Crystal record: Fe3CoN4 (P-43m)

This crystal was built from CoN (F-43m) by replacing 75% of the Co by Fe in an ordered pattern.

r2SCAN: meta-GGA DFT (VASP), gave the structure
HSE06: hybrid DFT (VASP), at the r2SCAN geometry
PBEsol: plane-wave DFT (Quantum ESPRESSO), relaxed for itself

Computing times, on virtual CPUs of a shared Intel Xeon server
Method | k-points | One run
r2SCAN (VASP) | 9×9×9 | not given
r2SCAN (GPAW) | 9×9×9 | 4.3 min on 2 CPUs
PBEsol (Quantum ESPRESSO) | 9×9×9 | not given
rSCAN (VASP) | 9×9×9 | not given
TM (VASP) | 9×9×9 | not given
HSE06 (VASP) | 8×8×8 | not given
RPA@r2SCAN (VASP) | n/a | not given
PBEsol+DMFT (w2dynamics) | 16×16×16 | not given
One run is the wall time to compute the 8-atom cell from scratch, at fixed geometry with those k-points, plus any analysis of its bands, orbitals and charges, which differs between methods. HSE06 (VASP) takes its exact exchange from every second k-point along each axis. The RPA's time for a cell covers about twenty starts of its program, on the primitive cell and several k-meshes, which count as one run. DMFT's k-points and times are for primitive cells, which can have fewer atoms, and one run covers its bands and all the iterations of its loop.

The properties listed below are for a state with no moment on Co or Fe. HSE06 tends to make a metal's bands too wide and its moments too large, so a GGA is often nearer to measurement. The density of states is a broadened average over interpolated bands, and can be 20% or more from the value at the Fermi level itself.

Cubic, P-43m (No. 215), with a = 4.209 Å
N 4e (0.246, 0.246, 0.754)
Fe 3d (0, 0, 1/2)
Co 1b (1/2, 1/2, 1/2)

Method | Formation energy (eV/atom) | Volume per atom (Å³) | Density of states within 0.4 eV of E_F (states/eV per atom)
r2SCAN | −0.032 | 9.32 | 0.53
HSE06 | n/a | n/a | 0.25
PBEsol | −0.265 | 9.12 | 0.60

It has no band gap in r2SCAN, and the states at the Fermi level are mainly Fe d and Co d. It has none in HSE06 either. In GPAW, r2SCAN gives a formation energy of 0.039 eV/atom. LDA in the program VASP disagrees on the formation energy, giving −0.505 eV/atom. RPA@r2SCAN in the program VASP disagrees on the formation energy, giving 0.122 eV/atom. Dynamical mean-field theory (PBEsol+DMFT in w2dynamics; U = 8.1 eV and J = 0.88 eV on Co d; U = 7.2 eV and J = 0.82 eV on Fe d; a static U of 6 eV on N p) describes the paramagnet at 600 K. Such results depend on U and J, and some true Mott insulators stay metals. The paramagnet is a Fermi liquid. It has a mass enhancement of 1.4 and no large unscreened d moment.

At 0 K, the machine-learned potential PET-OMat-S finds no imaginary vibration in a supercell of 64 atoms. Its r2SCAN energy of mixing from CoN and FeN in the F-43m structure is −19 meV/atom. The RPA's numerical error is about 5 meV per atom in a crystal with a clear gap and 15 in one without, or at times three times that, so it doesn't resolve smaller differences. Its formation energies count from magnetic elements whose own energies can be 0.1 to 0.2 eV per atom off. In RPA@r2SCAN (VASP), at the r2SCAN geometry, this crystal's formation energy from the elements is 0.122 eV/atom, and its energy of mixing from CoN and FeN in the F-43m structure is −20.7 meV/atom.